Crystal record: MnZn3S2Te2 (R-3m)

MnZn3S2Te2 was built from SnGe3S2Te2 (R-3m; itself made from GeTe by substitution) by replacing Sn by Mn, then replacing Ge by Zn.

VASP relaxed the cell in r2SCAN, with PBE PAW potentials (S, Mn_pv, Zn, Te), a 500 eV cutoff, Gaussian smearing of 0.1 eV. A copy was also relaxed with PBEsol (VASP) and the machine-learned potential PET-OMat-S.

Computing times, on virtual CPUs of a shared Intel Xeon server
Method | k-points | One run
r2SCAN (VASP) | 11×11×11 | not given
PBEsol (VASP) | 11×11×11 | not given
PET-OMat-S | n/a | under 1 s on 1 CPU
PBEsol+DMFT (w2dynamics) | 10×10×10 | 13 min on 8 CPUs
One run is the wall time to compute the 8-atom cell from scratch, at fixed geometry with those k-points, plus any analysis of its bands, orbitals and charges, which differs between methods. DMFT's k-points and times are for primitive cells, which can have fewer atoms, and one run covers its bands and all the iterations of its loop.

The formation energy's elemental references include antiferromagnetic fcc Mn and the S8 molecule. The density of states is a broadened average over interpolated bands, and can be 20% or more from the value at the Fermi level itself. The spins were started parallel, and another order may lie lower.

Trigonal, R-3m (No. 166, hexagonal axes), with a = 3.831 Å, c = 37.969 Å
S 6c (0, 0, 0.3716)
Zn 6c (0, 0, 0.2586), 3b (0, 0, 1/2)
Mn 3a (0, 0, 0)
Te 6c (0, 0, 0.1213)

Property | r2SCAN | PBEsol | PET-OMat-S
Formation energy (eV/atom) | −0.488 | −0.274 | −0.300
Spin moment per atom (μB) | 0.63 | 0.62 | n/a
Volume per atom (Å³) | 20.11 | 19.34 | 20.44
Density of states at E_F (states/eV per atom) | 0.20 | 0.26 | n/a

It has no band gap in r2SCAN. Dynamical mean-field theory (PBEsol+DMFT in w2dynamics; U = 6 eV and J = 0.76 eV on Mn d; a static U of 3 eV on S p and 2 eV on Te p) describes the paramagnet at 600 K. Such results depend on U and J, and some true Mott insulators stay metals. The paramagnet is a metal whose carriers scatter off the localised d electrons of Mn, so no mass enhancement is given. It has unscreened d moments of up to 4.8 μB.

At 0 K, PET-OMat-S finds it unstable against strain.